Relaxed structures: ZrGe3

Films of ZrGe3 with (001) faces were cut to different thicknesses. Each has the bulk's composition, and bare surfaces. The in-plane lattice was held at the bulk's, and all atoms relaxed.

ZrGe3 (Cmcm), relaxed in r2SCAN (our DFT code):
{"group": "Cmcm", "cell": {"a": 3.871, "b": 19.788, "c": 3.832}, "sites": [["Ge", "4c", 0, 0.1877, 0.25], ["Ge", "4c", 0, 0.3124, 0.25], ["Ge", "4c", 0, 0.456, 0.75], ["Zr", "4c", 0, 0.0826, 0.75]]}

ZrGe3 (Cmcm), relaxed in PBEsol (GPAW):
{"group": "Cmcm", "cell": {"a": 3.844, "b": 19.493, "c": 3.822}, "sites": [["Ge", "4c", 0, 0.1866, 0.25], ["Ge", "4c", 0, 0.3136, 0.25], ["Ge", "4c", 0, 0.4547, 0.75], ["Zr", "4c", 0, 0.0809, 0.75]]}

ZrGe3 (Cmcm), relaxed in PBEsol+D3(BJ) (our DFT code):
{"group": "Cmcm", "cell": {"a": 3.799, "b": 19.273, "c": 3.778}, "sites": [["Ge", "4c", 0, 0.1866, 0.25], ["Ge", "4c", 0, 0.3135, 0.25], ["Ge", "4c", 0, 0.4548, 0.75], ["Zr", "4c", 0, 0.0805, 0.75]]}

The (001) surface of ZrGe3 (Cmcm), 5.7 Å film, relaxed in r2SCAN (our DFT code):
12
Lattice="10.0801 0.0139 0 -0.7485 3.798 0 0 0 16.8205" pbc="T T F"
Ge 3.148 2.593 6.337
Ge 9.146 1.803 6.366
Zr 1.525 0.301 6.621
Ge 5.612 3.079 6.594
Ge 3.595 0.709 8.41
Ge 6.005 1.183 8.41
Ge 0.417 2.055 8.41
Zr 7.804 3.511 8.41
Zr 1.525 0.301 10.2
Ge 5.612 3.079 10.227
Ge 9.146 1.803 10.454
Ge 3.148 2.593 10.483

The (001) surface of ZrGe3 (Cmcm), 5.7 Å film, relaxed in PBEsol (GPAW):
12
Lattice="9.9339 -0.0013 0 -0.7434 3.7717 0 0 0 16.8205" pbc="T T F"
Ge 8.958 1.766 6.377
Ge 3.09 2.568 6.379
Zr 1.467 0.289 6.626
Ge 5.591 3.061 6.583
Ge 3.527 0.695 8.41
Ge 5.95 1.173 8.41
Ge 0.434 2.045 8.41
Zr 7.703 3.477 8.41
Zr 1.467 0.289 10.195
Ge 5.591 3.061 10.238
Ge 8.958 1.766 10.444
Ge 3.09 2.568 10.442

The (001) surface of ZrGe3 (Cmcm), 5.7 Å film, relaxed in PBEsol+D3(BJ) (our DFT code):
12
Lattice="9.8248 0.0007 0 -0.7345 3.7266 0 0 0 16.8205" pbc="T T F"
Ge 8.84 1.742 6.373
Ge 3.069 2.541 6.369
Zr 1.451 0.286 6.617
Ge 5.546 3.029 6.565
Ge 3.491 0.688 8.41
Ge 5.888 1.16 8.41
Ge 0.41 2.017 8.41
Zr 7.617 3.437 8.41
Zr 1.451 0.286 10.204
Ge 5.546 3.029 10.256
Ge 8.84 1.742 10.448
Ge 3.069 2.541 10.452

The (001) surface of ZrGe3 (Cmcm), 7.6 Å film, relaxed in r2SCAN (our DFT code):
16
Lattice="10.0801 0.0139 0 -0.7485 3.798 0 0 0 18.7308" pbc="T T F"
Ge 9.218 1.817 6.446
Ge 3.134 2.59 6.486
Ge 5.576 3.072 6.476
Zr 1.485 0.293 6.703
Ge 6.07 1.196 8.209
Zr 7.747 3.5 8.273
Ge 3.656 0.721 8.376
Ge 0.543 2.08 8.539
Ge 8.789 1.732 10.191
Ge 5.675 3.091 10.355
Zr 1.584 0.312 10.458
Ge 3.261 2.615 10.522
Zr 7.847 3.519 12.028
Ge 6.197 1.221 12.245
Ge 3.755 0.74 12.255
Ge 0.113 1.995 12.285

The (001) surface of ZrGe3 (Cmcm), 7.6 Å film, relaxed in PBEsol (GPAW):
16
Lattice="9.9339 -0.0013 0 -0.7434 3.7717 0 0 0 18.7308" pbc="T T F"
Ge 9.044 1.782 6.438
Ge 3.087 2.568 6.494
Ge 5.552 3.053 6.489
Zr 1.453 0.286 6.687
Ge 6.006 1.184 8.249
Zr 7.67 3.471 8.306
Ge 3.581 0.706 8.398
Ge 0.552 2.068 8.521
Ge 8.639 1.703 10.21
Ge 5.61 3.065 10.333
Zr 1.52 0.3 10.424
Ge 3.185 2.587 10.482
Zr 7.737 3.484 12.044
Ge 3.639 0.717 12.242
Ge 6.104 1.203 12.237
Ge 0.147 1.988 12.293

The (001) surface of ZrGe3 (Cmcm), 7.6 Å film, relaxed in PBEsol+D3(BJ) (our DFT code):
16
Lattice="9.8248 0.0007 0 -0.7345 3.7266 0 0 0 18.7308" pbc="T T F"
Ge 8.919 1.758 6.433
Ge 3.076 2.542 6.5
Ge 5.531 3.026 6.477
Zr 1.44 0.284 6.67
Ge 5.94 1.171 8.257
Zr 7.597 3.433 8.335
Ge 3.536 0.697 8.402
Ge 0.527 2.04 8.502
Ge 8.563 1.688 10.229
Ge 5.554 3.03 10.329
Zr 1.493 0.294 10.396
Ge 3.15 2.556 10.474
Zr 7.65 3.443 12.061
Ge 6.015 1.185 12.23
Ge 3.56 0.702 12.254
Ge 0.171 1.969 12.298

The (001) surface of ZrGe3 (Cmcm), 9.6 Å film, relaxed in r2SCAN (our DFT code):
20
Lattice="10.0801 0.0139 0 -0.7485 3.798 0 0 0 20.6411" pbc="T T F"
Ge 9.174 1.808 6.422
Ge 3.145 2.593 6.437
Ge 5.656 3.087 6.408
Zr 1.49 0.294 6.695
Ge 6.064 1.195 8.198
Ge 3.648 0.719 8.358
Zr 7.737 3.498 8.353
Ge 0.415 2.054 8.513
Zr 1.623 0.32 10.321
Ge 8.742 1.723 10.321
Ge 3.274 2.618 10.321
Ge 5.714 3.099 10.321
Ge 0.415 2.054 12.128
Ge 3.648 0.719 12.283
Zr 7.737 3.498 12.288
Ge 6.064 1.195 12.443
Zr 1.49 0.294 13.946
Ge 9.174 1.808 14.219
Ge 3.145 2.593 14.204
Ge 5.656 3.087 14.234

The (001) surface of ZrGe3 (Cmcm), 9.6 Å film, relaxed in PBEsol (GPAW):
20
Lattice="9.9339 -0.0013 0 -0.7434 3.7717 0 0 0 20.6411" pbc="T T F"
Ge 8.976 1.769 6.41
Ge 3.083 2.567 6.445
Ge 5.622 3.067 6.435
Zr 1.457 0.287 6.675
Ge 6 1.182 8.233
Ge 3.564 0.702 8.364
Zr 7.661 3.469 8.381
Ge 0.438 2.045 8.485
Zr 1.547 0.305 10.321
Ge 8.599 1.695 10.321
Ge 3.194 2.589 10.321
Ge 5.647 3.072 10.321
Ge 0.438 2.045 12.156
Ge 3.564 0.702 12.277
Zr 7.661 3.469 12.26
Ge 6 1.182 12.409
Zr 1.457 0.287 13.966
Ge 8.976 1.769 14.231
Ge 3.083 2.567 14.196
Ge 5.622 3.067 14.206

The (001) surface of ZrGe3 (Cmcm), 9.6 Å film, relaxed in PBEsol+D3(BJ) (our DFT code):
20
Lattice="9.8248 0.0007 0 -0.7345 3.7266 0 0 0 20.6411" pbc="T T F"
Ge 8.855 1.745 6.419
Ge 3.063 2.539 6.452
Ge 5.577 3.035 6.464
Zr 1.444 0.285 6.676
Ge 5.931 1.169 8.272
Ge 3.523 0.694 8.378
Zr 7.585 3.431 8.399
Ge 0.427 2.02 8.483
Zr 1.521 0.3 10.321
Ge 8.514 1.678 10.321
Ge 3.155 2.558 10.321
Ge 5.581 3.035 10.321
Ge 0.427 2.02 12.158
Zr 7.585 3.431 12.242
Ge 3.523 0.694 12.263
Ge 5.931 1.169 12.369
Zr 1.444 0.285 13.965
Ge 8.855 1.745 14.222
Ge 3.063 2.539 14.189
Ge 5.577 3.035 14.177

The (001) surface of ZrGe3 (Cmcm), 11.5 Å film, relaxed in r2SCAN (our DFT code):
24
Lattice="10.0801 0.0139 0 -0.7485 3.798 0 0 0 22.5514" pbc="T T F"
Ge 5.613 3.079 6.344
Ge 9.171 1.807 6.458
Ge 3.128 2.589 6.473
Zr 1.47 0.29 6.695
Ge 6.08 1.198 8.071
Ge 3.662 0.722 8.342
Zr 7.742 3.499 8.326
Ge 0.475 2.066 8.518
Ge 8.828 1.74 10.305
Ge 5.678 3.092 10.277
Zr 1.615 0.318 10.372
Ge 3.268 2.617 10.422
Ge 6.064 1.195 12.129
Ge 0.503 2.072 12.246
Zr 7.716 3.494 12.179
Ge 3.653 0.72 12.274
Ge 8.856 1.745 14.034
Zr 1.59 0.313 14.225
Ge 5.669 3.09 14.209
Ge 3.252 2.614 14.48
Zr 7.861 3.522 15.857
Ge 6.203 1.223 16.078
Ge 0.161 2.005 16.093
Ge 3.718 0.733 16.208

The (001) surface of ZrGe3 (Cmcm), 11.5 Å film, relaxed in PBEsol (GPAW):
24
Lattice="9.9339 -0.0013 0 -0.7434 3.7717 0 0 0 22.5514" pbc="T T F"
Ge 5.618 3.066 6.363
Ge 9.007 1.775 6.457
Ge 3.098 2.57 6.485
Zr 1.459 0.287 6.691
Ge 6.03 1.188 8.111
Ge 3.595 0.708 8.377
Zr 7.682 3.473 8.372
Ge 0.509 2.059 8.505
Ge 8.682 1.711 10.309
Ge 5.628 3.068 10.264
Zr 1.554 0.306 10.364
Ge 3.201 2.59 10.405
Ge 5.989 1.18 12.146
Ge 0.508 2.059 12.243
Zr 7.637 3.464 12.188
Ge 3.563 0.702 12.287
Ge 8.681 1.711 14.047
Zr 1.509 0.297 14.179
Ge 5.596 3.062 14.174
Ge 3.16 2.582 14.44
Zr 7.732 3.483 15.861
Ge 6.092 1.201 16.066
Ge 0.183 1.995 16.094
Ge 3.572 0.704 16.188

The (001) surface of ZrGe3 (Cmcm), 11.5 Å film, relaxed in PBEsol+D3(BJ) (our DFT code):
24
Lattice="9.8248 0.0007 0 -0.7345 3.7266 0 0 0 22.5514" pbc="T T F"
Ge 5.588 3.037 6.387
Ge 8.894 1.753 6.475
Ge 3.089 2.544 6.52
Zr 1.451 0.286 6.701
Ge 5.965 1.176 8.151
Ge 3.558 0.701 8.407
Zr 7.609 3.435 8.405
Ge 0.498 2.034 8.513
Ge 8.592 1.693 10.319
Ge 5.568 3.033 10.272
Zr 1.533 0.302 10.366
Ge 3.171 2.561 10.415
Ge 5.92 1.167 12.136
Ge 0.498 2.034 12.232
Zr 7.558 3.425 12.185
Ge 3.522 0.694 12.28
Ge 8.592 1.693 14.038
Zr 1.481 0.292 14.147
Ge 5.533 3.026 14.145
Ge 3.126 2.552 14.4
Zr 7.639 3.441 15.851
Ge 6.001 1.183 16.032
Ge 0.197 1.974 16.077
Ge 3.502 0.69 16.164
